Relaxed structures: ZrMoO5

The amount of N in ZrMoO5 was varied, by putting it in place of one O atom (site 2 of 3) in cells of 28 and 14 atoms. In each cell the atoms and the lattice relaxed.

ZrMoO5 (C2/c), relaxed in r2SCAN+rVV10:
{"group": "C2/c", "cell": {"a": 8.292, "b": 7.677, "c": 7.796, "beta": 119.42}, "sites": [["Mo", "4e", 0, 0.4076, 0.25], ["O", "4e", 0, 0.0534, 0.75], ["O", "8f", 0.0232, 0.2718, 0.4438], ["O", "8f", 0.2038, 0.4678, 0.839], ["Zr", "4a", 0, 0, 0]]}

N substituting for O (site 2 of 3) in ZrMoO5 (C2/c), 5% N, spin-polarized, relaxed in r2SCAN:
28
Lattice="8.2809 -0.0254 -0.1818 -0.3595 -4.0635 -6.9323 -0.3896 4.0036 -6.8896" pbc="T T T"
O 1.042 -0.105 -12.689
O 6.417 0.321 -12.288
Mo 2.411 0.838 -12.083
O 3.699 -0.18 -11.462
Zr 5.655 -0.148 -10.45
O 5.314 1.967 -10.074
N 1.092 -2.101 -9.802
O 7.51 -0.007 -9.534
O 4.722 -0.529 -8.751
Mo 0.535 -0.969 -8.599
O 1.932 0.024 -8.046
O 4.157 2.003 -7.482
O -0.11 -1.909 -7.193
Zr 3.762 -0.094 -7.069
Zr 7.825 -3.937 -6.993
O 7.555 1.959 -6.674
O 3.421 -2.15 -6.505
O 5.691 -0.127 -6.028
Mo 6.996 0.867 -5.401
O 2.928 0.441 -5.287
O 0.067 -0.085 -4.631
O 6.372 1.865 -4.076
O 2.246 -2.086 -3.91
Zr 1.978 0.066 -3.654
O 3.814 0.012 -2.528
Mo 5.129 -0.97 -1.901
O 0.992 -0.25 -1.751
O 6.445 0.044 -1.302

N substituting for O (site 2 of 3) in ZrMoO5 (C2/c), 5% N, spin-polarized, relaxed in PBEsol:
28
Lattice="8.1074 -0.0265 -0.0812 -0.4372 -4.3043 -6.9695 -0.4655 4.2166 -6.9128" pbc="T T T"
O 0.932 0.035 -12.828
O 6.167 0.327 -12.26
Mo 2.218 1.007 -12.105
O 3.462 -0.011 -11.395
Zr 5.432 -0.166 -10.446
O 5.25 1.941 -9.981
N 1.059 -2.402 -9.723
O 7.318 -0.224 -9.574
Mo 4.544 3.018 -8.777
O 4.52 -0.472 -8.718
Mo 0.391 -1.205 -8.588
O 1.727 -0.194 -7.95
O 3.84 1.992 -7.532
O -0.367 -2.127 -7.264
Zr 7.602 -4.229 -6.99
Zr 3.58 -0.094 -7.012
O 7.44 2.161 -6.547
O 3.392 -2.152 -6.423
O 5.514 0.079 -6.027
O 2.766 0.502 -5.266
Mo 6.787 1.064 -5.321
O -0.044 0.055 -4.595
O 2 -2.15 -3.951
O 6.112 2.078 -4.036
Zr 1.868 -0.019 -3.621
O 3.751 -0.231 -2.627
O 0.951 -0.076 -1.763
O 6.254 -0.164 -1.149

N substituting for O (site 2 of 3) in ZrMoO5 (C2/c), 5% N, spin-polarized, relaxed in r2SCAN+rVV10:
28
Lattice="8.3079 -0.0278 -0.2019 -0.3408 -3.8422 -6.8814 -0.3747 3.7731 -6.8315" pbc="T T T"
O 1.035 -0.275 -12.539
O 6.444 0.313 -12.228
Mo 2.448 0.633 -11.989
O 3.762 -0.374 -11.416
Zr 5.693 -0.156 -10.39
O 5.264 1.942 -10.069
N 1.04 -1.889 -9.768
O 7.513 0.179 -9.447
O 4.752 -0.559 -8.703
Mo 0.551 -0.757 -8.537
O 1.991 0.194 -8.022
O 4.271 1.98 -7.398
O -0.031 -1.699 -7.104
Zr 7.881 -3.726 -6.962
Zr 3.792 -0.097 -7.031
O 7.561 1.725 -6.675
O 3.384 -2.14 -6.508
O 5.697 -0.322 -5.972
Mo 7.035 0.646 -5.376
O 2.952 0.445 -5.254
O 0.099 -0.263 -4.566
O 6.44 1.65 -4.045
O 2.344 -2.061 -3.843
Zr 1.999 0.07 -3.624
O 3.815 0.208 -2.473
Mo 5.158 -0.771 -1.911
O 1.045 -0.276 -1.709
O 6.529 0.202 -1.374

N substituting for O (site 2 of 3) in ZrMoO5 (C2/c), 5% N, spin-polarized, relaxed in HSE06 (doubtful: it relaxed to a cell whose proportions differ from the given one's by over 8%):
28
Lattice="8.0861 -0.0018 -0.1137 -0.4224 -4.2879 -7.0281 -0.4278 4.2982 -7.0295" pbc="T T T"
O 0.98 0.216 -13.01
O 6.188 0.425 -12.398
O 3.475 0.166 -11.547
Zr 5.443 -0.078 -10.563
O 5.25 2.037 -10.073
N 1.157 -2.246 -9.895
O 7.308 -0.187 -9.722
O 4.527 -0.45 -8.861
Mo 4.532 3.089 -8.875
Mo 0.451 -1.185 -8.754
O 1.745 -0.18 -8.011
O 3.814 2.047 -7.668
O -0.32 -2.201 -7.476
Zr 3.609 -0.065 -7.162
Zr 7.547 -4.146 -6.992
O 7.462 2.275 -6.633
O 3.432 -2.11 -6.493
O 5.579 0.179 -6.192
Mo 6.797 1.177 -5.442
Mo 2.693 -3.122 -5.259
O 2.849 0.462 -5.335
O -0.005 0.191 -4.647
O 6.063 2.163 -4.185
O 2.018 -2.038 -4.061
Zr 1.927 0.126 -3.711
O 3.734 -0.215 -2.602
O 0.908 -0.304 -1.789
O 6.185 -0.199 -1.101

N substituting for O (site 2 of 3) in ZrMoO5 (C2/c), 10% N, spin-polarized, relaxed in r2SCAN:
14
Lattice="3.9035 -4.4942 -0.0643 3.862 4.4547 0.082 -3.3645 0.1347 7.1061" pbc="T T T"
Zr 7.672 0.017 0.031
O 3.932 2.443 0.752
O 1.865 0.465 0.907
O 3.05 -3.903 1.683
Mo 3.071 1.34 1.834
O 4.179 0.205 2.61
O 2.284 2.354 3.058
Zr 2.25 4.467 3.55
O 0.347 -0.275 4.244
N 2.139 -2.502 4.268
Mo 1.297 -1.328 5.322
O -2.391 -0.052 5.361
O 2.509 -0.371 6.257
O 0.286 -2.262 6.436

N substituting for O (site 2 of 3) in ZrMoO5 (C2/c), 10% N, spin-polarized, relaxed in PBEsol:
14
Lattice="3.8917 -4.5016 -0.0558 3.853 4.4643 0.0744 -3.3547 0.1214 7.0889" pbc="T T T"
Zr 7.655 0.018 0.033
O 3.927 2.462 0.733
O 1.864 0.47 0.896
O 3.058 -3.893 1.693
Mo 3.068 1.356 1.818
O 4.184 0.224 2.589
O 2.268 2.365 3.039
Zr 2.254 4.465 3.525
O 0.335 -0.306 4.233
N 2.103 -2.553 4.292
Mo 1.284 -1.353 5.327
O -2.383 -0.03 5.344
O 2.518 -0.405 6.248
O 0.272 -2.292 6.438

N substituting for O (site 2 of 3) in ZrMoO5 (C2/c), 10% N, spin-polarized, relaxed in HSE06:
14
Lattice="3.9863 -4.3569 -0.0843 3.9792 4.3515 -0.0503 -3.5908 0.0255 7.2483" pbc="T T T"
Zr 3.872 -4.242 -0.019
O 3.868 2.339 0.577
O 1.887 0.297 0.902
O 3.079 -3.846 1.708
Mo 3.104 1.254 1.724
O 4.309 0.227 2.472
O 2.326 2.261 2.934
Zr -1.677 0.02 3.518
N 2.047 -2.447 4.378
O 0.141 -0.339 4.406
Mo 1.269 -1.31 5.407
O 1.311 4.076 5.362
O 2.513 -0.27 6.19
O 0.389 -2.243 6.664
